Computed properties of Zr3Ir2PdZnIn2 (Amm2)

The starting structure is a calculated one from the Open Quantum Materials Database.

How was it computed?
Structure relaxed by r2SCAN in the program VASP. Relaxed separately: PBEsol (VASP) and the machine-learned potential MACE-MPA-0.

Computing times, on virtual CPUs of a shared Intel Xeon server
Method | k-points | One run
r2SCAN (VASP) | 10×5×5 | not given
r2SCAN (GPAW) | 10×5×5 | 8.4 min on 8 CPUs
PBEsol (VASP) | 10×5×5 | not given
OFR2 (VASP) | 10×5×5 | not given
MACE-MPA-0 | n/a | under 1 s on 1 CPU
One run is the wall time to compute the 9-atom cell from scratch, at fixed geometry with those k-points, plus any analysis of its bands, orbitals and charges, which differs between methods.

The density of states is a broadened average over interpolated bands, and can be 20% or more from the value at the Fermi level itself.

Where are the atoms?
The crystal is orthorhombic (Amm2). Its primitive cell in fractional coordinates:
a, b, c = 3.424, 7.485, 7.485 Å; α, β, γ = 119.81°, 90°, 90°
Zn 0.5 0.3055 0.3055
Zr 0 0.0036 0.0036
Zr 0 0.5677 0.1747
Zr 0 0.1747 0.5677
Pd 0 0.558 0.558
In 0.5 0.8473 0.5859
In 0.5 0.5859 0.8473
Ir 0.5 0.2515 0.92
Ir 0.5 0.92 0.2515

What is known of its stability?
At 0 K, MACE-MPA-0 finds no imaginary vibration in a supercell of 36 atoms.

What does the calculation predict?
Method | Formation energy (eV/atom) | Volume per atom (Å³) | Bulk modulus (GPa) | Density of states at E_F (states/eV per atom)
r2SCAN | −0.768 | 18.50 | n/a | 0.53
PBEsol | −0.688 | 18.05 | n/a | 0.57
MACE-MPA-0 | −0.660 | 18.72 | 123 | n/a

It has no band gap in r2SCAN.